Relaxed structures: HfS2

Sheets with different numbers of (0001) layers were taken from layered HfS2, stacked as in the bulk. Each sheet stands free in vacuum, and its atoms and in-plane lattice relaxed.

A sheet of HfS2 (P-3m1), 4 layers, relaxed in PBE+D3(BJ) (VASP):
12
Lattice="3.6011 0 0 -1.8006 3.1187 0 0 0 33.1743" pbc="T T F"
S 1.801 1.04 6.491
Hf 0 0 7.947
S 0 2.079 9.401
S 1.801 1.04 12.259
Hf 0 0 13.712
S 0 2.079 15.165
S 1.801 1.04 18.009
Hf 0 0 19.462
S 0 2.079 20.915
S 1.801 1.04 23.773
Hf 0 0 25.227
S 0 2.079 26.684
